Relaxed structures: FeIr4ZnGa2

In FeIr4ZnGa2, one Ga atom in 8 (site 1 of 2) was replaced by Ge or Sn. All runs used one cell of 32 atoms, in which the atoms and the lattice relaxed.

Ge substituting for Ga (site 1 of 2) in FeIr4ZnGa2 (P4/mmm), 1 in 8, spin-polarized, relaxed in PBEsol:
{"group": "I4/mmm", "cell": {"a": 8.488, "c": 11.975}, "sites": [["Fe", "4d", 0, 0.5, 0.25], ["Fe", "4e", 0, 0, 0.2525], ["Ga", "2b", 0, 0, 0.5], ["Ga", "4c", 0, 0.5, 0], ["Ga", "8f", 0.25, 0.25, 0.25], ["Ge", "2a", 0, 0, 0], ["Ir", "16n", 0, 0.2478, 0.1252], ["Ir", "16n", 0, 0.2511, 0.3732], ["Zn", "8h", 0.2479, 0.2479, 0.5]]}

Ge substituting for Ga (site 1 of 2) in FeIr4ZnGa2 (P4/mmm), 1 in 8, spin-polarized, relaxed in r2SCAN:
{"group": "I4/mmm", "cell": {"a": 8.526, "c": 12.011}, "sites": [["Fe", "4d", 0, 0.5, 0.25], ["Fe", "4e", 0, 0, 0.2523], ["Ga", "2b", 0, 0, 0.5], ["Ga", "4c", 0, 0.5, 0], ["Ga", "8f", 0.25, 0.25, 0.25], ["Ge", "2a", 0, 0, 0], ["Ir", "16n", 0, 0.2478, 0.1249], ["Ir", "16n", 0, 0.251, 0.3734], ["Zn", "8h", 0.2477, 0.2477, 0.5]]}

Sn substituting for Ga (site 1 of 2) in FeIr4ZnGa2 (P4/mmm), 1 in 8, spin-polarized, relaxed in PBEsol:
{"group": "I4/mmm", "cell": {"a": 8.526, "c": 12.038}, "sites": [["Fe", "4d", 0, 0.5, 0.25], ["Fe", "4e", 0, 0, 0.2519], ["Ga", "2b", 0, 0, 0.5], ["Ga", "4c", 0, 0.5, 0], ["Ga", "8f", 0.25, 0.25, 0.25], ["Ir", "16n", 0, 0.2496, 0.3739], ["Ir", "16n", 0, 0.2549, 0.1287], ["Sn", "2a", 0, 0, 0], ["Zn", "8h", 0.2488, 0.2488, 0.5]]}

Sn substituting for Ga (site 1 of 2) in FeIr4ZnGa2 (P4/mmm), 1 in 8, spin-polarized, relaxed in r2SCAN:
{"group": "I4/mmm", "cell": {"a": 8.563, "c": 12.079}, "sites": [["Fe", "4d", 0, 0.5, 0.25], ["Fe", "4e", 0, 0, 0.2521], ["Ga", "2b", 0, 0, 0.5], ["Ga", "4c", 0, 0.5, 0], ["Ga", "8f", 0.25, 0.25, 0.25], ["Ir", "16n", 0, 0.2497, 0.3741], ["Ir", "16n", 0, 0.2546, 0.1284], ["Sn", "2a", 0, 0, 0], ["Zn", "8h", 0.2486, 0.2486, 0.5]]}
